Crystal record: Rb3NaAu2Bi2 (Pm)

Rb3NaAu2Bi2 was derived from K3NaAu2Sb2 (Pm) by replacing K by Rb, then replacing Sb by Bi.

We optimised the atoms and lattice with plane-wave HSE06 in VASP, keeping the symmetry. For comparison we relaxed it with r2SCAN (VASP) and the machine-learned potential PET-MAD-S 1.6.

Computing times, on virtual CPUs of a shared Intel Xeon server
Method | k-points | One run
HSE06 (VASP) | 3×3×3 | 9.1 min on 12 CPUs
r2SCAN (VASP) | 4×4×4 | 3.7 min on 2 CPUs
r2SCAN+D3(BJ) (VASP) | 4×4×4 | 12 min on 1 CPU
r2SCANh (VASP) | 3×2×2 | 2.2 min on 8 CPUs
PET-MAD-S 1.6 | n/a | under 1 s on 1 CPU
One run is the wall time to compute the 8-atom cell from scratch, at fixed geometry with those k-points, plus any analysis of its bands, orbitals and charges, which differs between methods. Semilocal runs correct the energies, forces and stresses of HSE06 (VASP) for a coarse k-mesh, and a single run's time leaves them out.

Spin-orbit coupling is left out of the properties listed below, though the crystal holds Bi. The HSE06 k-mesh is coarse, which can put its gap about 0.05 eV off.

Band gap (eV): HSE06 gives 1.05, r2SCAN gives 0.85
Formation energy (eV/atom): HSE06 gives −0.426, r2SCAN gives −0.480, PET-MAD-S 1.6 gives −0.483
Volume per atom (Å³): HSE06 gives 37.15, r2SCAN gives 36.56, PET-MAD-S 1.6 gives 36.28
Bulk modulus (GPa): PET-MAD-S 1.6 gives 17

In HSE06 the gap is indirect. LDA in the program GPAW disagrees on the band gap, giving 0.54 eV. Local-orbital PBEsol+D3(BJ) in the program SIESTA disagrees on the band gap, giving 0.55 eV. MS1 in the program VASP has no result, as its relaxation didn't settle in 14 steps.

At 0 K, PET-MAD-S 1.6 finds no imaginary vibration in a supercell of 64 atoms.

data_Rb3NaAu2Bi2
_symmetry_space_group_name_H-M 'Pm'
_symmetry_Int_Tables_number 6
_cell_length_a 6.524
_cell_length_b 6.775
_cell_length_c 7.051
_cell_angle_alpha 90
_cell_angle_beta 107.51
_cell_angle_gamma 90
loop_
_atom_site_label
_atom_site_fract_x
_atom_site_fract_y
_atom_site_fract_z
Na1 0.3223 0.5 0.3715
Rb1 0.0023 0 0.9913
Rb2 0.6376 0 0.3107
Rb3 0.9585 0.5 0.6886
Bi1 0.2202 0 0.5525
Bi2 0.7124 0.5 0.1194
Au1 0.482 0.2537 0.8208